Relaxed structures: WMoN2

Films of WMoN2 with (100) faces were cut to different thicknesses. Each has the bulk's composition, and bare surfaces. Indices refer to the conventional cell of the ordered crystal (Pnnm). On the hexagonal axes of the simpler crystal in which Mo and W aren't told apart, (100) is of the type {10-10}. The in-plane lattice was held at the bulk's, and all atoms relaxed.

WMoN2 (Pnnm), relaxed in LDA (Quantum ESPRESSO):
{"group": "Pnnm", "cell": {"a": 4.874, "b": 5.662, "c": 2.811}, "sites": [["Mo", "2b", 0, 0, 0.5], ["N", "4g", 0.167, 0.7493, 0], ["W", "2d", 0, 0.5, 0.5]]}

The (100) surface of WMoN2 (Pnnm), 4.9 Å film, relaxed in LDA (Quantum ESPRESSO):
8
Lattice="5.6634 0 0 0 2.8105 0 0 0 17.0656" pbc="T T F"
N 4.204 1.411 6.715
W 2.894 0.005 7.447
Mo 5.599 0.005 7.379
N 1.41 1.411 7.787
N 4.242 0.005 9.279
W 0.063 1.411 9.618
Mo 2.767 1.411 9.687
N 1.372 0.005 10.35

The (100) surface of WMoN2 (Pnnm), 7.3 Å film, relaxed in LDA (Quantum ESPRESSO):
12
Lattice="5.6634 0 0 0 2.8105 0 0 0 19.5059" pbc="T T F"
N 4.208 1.411 6.674
W 2.899 0.005 7.415
Mo 5.593 0.005 7.395
N 1.415 1.411 7.951
N 4.24 0.005 8.986
Mo 2.819 1.411 9.753
W 5.651 1.411 9.753
N 1.398 0.005 10.52
N 4.223 1.411 11.555
Mo 0.045 0.005 12.111
W 2.739 0.005 12.091
N 1.43 1.411 12.832

The (100) surface of WMoN2 (Pnnm), 9.8 Å film, relaxed in LDA (Quantum ESPRESSO):
16
Lattice="5.6634 0 0 0 2.8105 0 0 0 21.9462" pbc="T T F"
N 4.204 1.411 6.699
W 2.896 0.005 7.45
Mo 5.592 0.005 7.429
N 1.412 1.411 7.933
N 4.238 0.005 9.025
W 0.012 1.411 9.703
Mo 2.804 1.411 9.711
N 1.394 0.005 10.575
N 4.226 1.411 11.371
W 2.843 0.005 12.243
Mo 5.636 0.005 12.235
N 1.406 1.411 12.921
N 4.244 0.005 14.013
W 0.064 1.411 14.497
Mo 2.76 1.411 14.517
N 1.372 0.005 15.248
